Crystal record: PrAg2Al2 (P4/nmm)

PrAg2Al2 was derived from PrAu2Al2 (P4/nmm) by replacing Au by Ag.

VASP relaxed the cell in PBEsol, with PBE PAW potentials (Al, Ag, Pr), a 520 eV cutoff, Gaussian smearing of 0.1 eV. That geometry also served for SCAN (VASP). A copy was also relaxed with the machine-learned potential SevenNet-0.

Computing times, on virtual CPUs of a shared server
Method | k-points | One run
PBEsol (VASP) | 8×8×3 | 8.7 min on 8 CPUs
SCAN (VASP) | 8×8×3 | 34 min on 6 CPUs
SevenNet-0 | n/a | under 1 s on 1 CPU
One run is the wall time to compute the 10-atom cell from scratch, at fixed geometry with those k-points, plus any analysis of its bands, orbitals and charges, which differs between methods.

The density of states is a broadened average over interpolated bands, and can be 20% or more from the value at the Fermi level itself. PBEsol: Without U the 4f levels lie too near the Fermi level. SCAN: Without U the 4f levels lie too near the Fermi level. The spins were started parallel, and another order may lie lower.

The crystal is tetragonal (P4/nmm). Its primitive cell in POSCAR format:
PrAg2Al2
1.0
0 -3.0745 3.0745
0 3.0745 3.0745
-10.6473 0 0
Al Pr Ag
4 2 4
Direct
0 0 0.5
0.5 0.5 0.5
0 0.5 0.8667
0.5 0 0.1333
0 0.5 0.2502
0.5 0 0.7498
0 0 0
0.5 0.5 0
0 0.5 0.6317
0.5 0 0.3683

At 0 K, SevenNet-0 finds no imaginary vibration in a supercell of 40 atoms.

Property | PBEsol | SevenNet-0 | SCAN
Formation energy (eV/atom) | −0.298 | −0.355 | n/a
Spin moment per atom (μB) | 0.48 | n/a | 0.51
Volume per atom (Å³) | 20.13 | 20.96 | n/a
Bulk modulus (GPa) | n/a | 72 | n/a
Density of states at E_F (states/eV per atom) | 2.23 | n/a | 0.98

It has no band gap in PBEsol, and the states at the Fermi level are mainly Pr f. With 10×10×4 k-points in place of 8×8×3, PBEsol gives a density of states at E_F of 3.18 states/eV per atom. All-electron PBEsol in the program FLEUR disagrees on the density of states at E_F, giving 3.10 states/eV per atom.